Relaxed structures: CuS2

Films of CuS2 were cut with (10-10) or (11-20) faces. Each has the bulk's composition, and bare surfaces. The in-plane lattice was held at the bulk's, and all atoms relaxed.

CuS2 (R-3m), relaxed in r2SCAN:
{"group": "R-3m", "cell": {"a": 3.655, "c": 13.354}, "sites": [["Cu", "3a", 0, 0, 0], ["S", "6c", 0, 0, 0.4241]]}

CuS2 (R-3m), relaxed in PBEsol:
{"group": "R-3m", "cell": {"a": 3.615, "c": 13.231}, "sites": [["Cu", "3a", 0, 0, 0], ["S", "6c", 0, 0, 0.4229]]}

CuS2 (R-3m), relaxed in r2SCAN+D3(BJ)-ATM:
{"group": "R-3m", "cell": {"a": 3.633, "c": 13.326}, "sites": [["Cu", "3a", 0, 0, 0], ["S", "6c", 0, 0, 0.4241]]}

The (10-10) surface of CuS2 (R-3m), 8.4 Å film, relaxed in r2SCAN:
24
Lattice="13.3517 0 0 0 3.6553 0 0 0 20.3101" pbc="T T F"
S 11.084 1.828 5.485
S 9.168 1.828 5.981
S 0.53 0 6.462
S 2.471 0 7.093
Cu 8.49 0 7.199
Cu 12.559 1.828 7.274
Cu 3.428 1.828 7.725
S 7.156 1.828 8.09
S 11.914 0 8.548
S 9.946 0 9.04
S 5.225 1.828 8.97
Cu 8.626 1.828 9.97
Cu 4.725 0 10.34
S 8.126 0 11.34
S 3.406 1.828 11.27
S 1.437 1.828 11.762
S 6.196 0 12.22
Cu 9.924 0 12.585
Cu 0.792 0 13.036
Cu 4.862 1.828 13.111
S 10.881 1.828 13.218
S 12.822 1.828 13.848
S 4.184 0 14.329
S 2.268 0 14.825

The (10-10) surface of CuS2 (R-3m), 8.4 Å film, relaxed in PBEsol:
24
Lattice="13.2305 0 0 0 3.6147 0 0 0 20.3101" pbc="T T F"
S 10.963 1.807 5.502
S 9.044 1.807 6.017
S 0.483 0 6.463
S 2.461 0 7.005
Cu 8.391 0 7.241
Cu 12.43 1.807 7.261
Cu 3.377 1.807 7.722
S 7.099 1.807 8.113
S 11.819 0 8.528
S 5.144 1.807 8.984
S 9.843 0 9.055
Cu 8.546 1.807 9.965
Cu 4.685 0 10.345
S 8.087 0 11.326
S 3.387 1.807 11.255
S 1.412 1.807 11.782
S 6.131 0 12.197
Cu 9.853 0 12.588
Cu 0.8 0 13.049
Cu 4.84 1.807 13.069
S 10.769 1.807 13.305
S 12.748 1.807 13.847
S 4.187 0 14.293
S 2.268 0 14.808

The (10-10) surface of CuS2 (R-3m), 8.4 Å film, relaxed in r2SCAN+D3(BJ)-ATM:
24
Lattice="13.3236 0 0 0 3.6335 0 0 0 20.3101" pbc="T T F"
S 11.167 1.817 5.597
S 9.238 1.817 6.035
S 0.557 0 6.591
S 2.519 0 7.13
Cu 8.542 0 7.246
Cu 12.589 1.817 7.43
Cu 3.47 1.817 7.779
S 7.195 1.817 8.083
S 11.941 0 8.706
S 5.283 1.817 8.982
S 9.958 0 9.126
Cu 8.612 1.817 9.991
Cu 4.712 0 10.319
S 3.366 1.817 11.184
S 8.041 0 11.328
S 1.382 1.817 11.605
S 6.129 0 12.227
Cu 9.853 0 12.531
Cu 0.734 0 12.88
Cu 4.782 1.817 13.065
S 10.805 1.817 13.18
S 12.767 1.817 13.72
S 4.085 0 14.275
S 2.157 0 14.713

The (11-20) surface of CuS2 (R-3m), 12.7 Å film, relaxed in r2SCAN:
21
Lattice="6.1337 0.0005 0 -1.7775 4.5937 0 0 0 23.8527" pbc="T T F"
S -0.113 1.633 6.429
S 4.469 2.961 6.429
Cu 2.178 2.297 6.785
Cu 0 0 8.187
S 2.285 0.64 8.342
S 2.071 3.954 8.342
S -0.158 1.6 10.069
Cu 2.178 2.297 10.089
S 4.514 2.994 10.069
Cu 0 0 11.926
S 2.339 0.706 11.926
S 2.017 3.888 11.926
S -0.158 1.6 13.784
Cu 2.178 2.297 13.763
S 4.514 2.994 13.784
S 2.285 0.64 15.511
S 2.071 3.954 15.511
Cu 0 0 15.665
Cu 2.178 2.297 17.068
S -0.113 1.633 17.424
S 4.469 2.961 17.424

The (11-20) surface of CuS2 (R-3m), 12.7 Å film, relaxed in PBEsol:
21
Lattice="6.0721 -0.0057 0 -1.7643 4.5489 0 0 0 23.8527" pbc="T T F"
S -0.102 1.604 6.485
S 4.41 2.939 6.485
Cu 2.154 2.272 6.827
Cu 0 0 8.233
S 2.25 0.64 8.387
S 2.058 3.904 8.387
S -0.147 1.573 10.092
Cu 2.154 2.272 10.111
S 4.455 2.97 10.092
Cu 0 0 11.926
S 2.303 0.707 11.926
S 2.005 3.836 11.926
Cu 2.154 2.272 13.742
S -0.147 1.573 13.761
S 4.455 2.97 13.761
S 2.25 0.64 15.466
S 2.058 3.904 15.466
Cu 0 0 15.62
Cu 2.154 2.272 17.025
S -0.102 1.604 17.367
S 4.41 2.939 17.367

The (11-20) surface of CuS2 (R-3m), 12.7 Å film, relaxed in r2SCAN+D3(BJ)-ATM:
21
Lattice="6.1096 -0.0113 0 -1.7793 4.5781 0 0 0 23.8527" pbc="T T F"
S -0.116 1.623 6.447
S 4.447 2.944 6.447
Cu 2.165 2.283 6.798
Cu 0 0 8.208
S 2.276 0.634 8.361
S 2.054 3.933 8.361
S -0.16 1.594 10.08
Cu 2.165 2.283 10.101
S 4.491 2.973 10.08
Cu 0 0 11.926
S 2.328 0.699 11.926
S 2.002 3.868 11.926
S -0.16 1.594 13.773
Cu 2.165 2.283 13.752
S 4.491 2.973 13.773
S 2.276 0.634 15.491
S 2.054 3.933 15.491
Cu 0 0 15.645
Cu 2.165 2.283 17.054
S -0.116 1.623 17.406
S 4.447 2.944 17.406
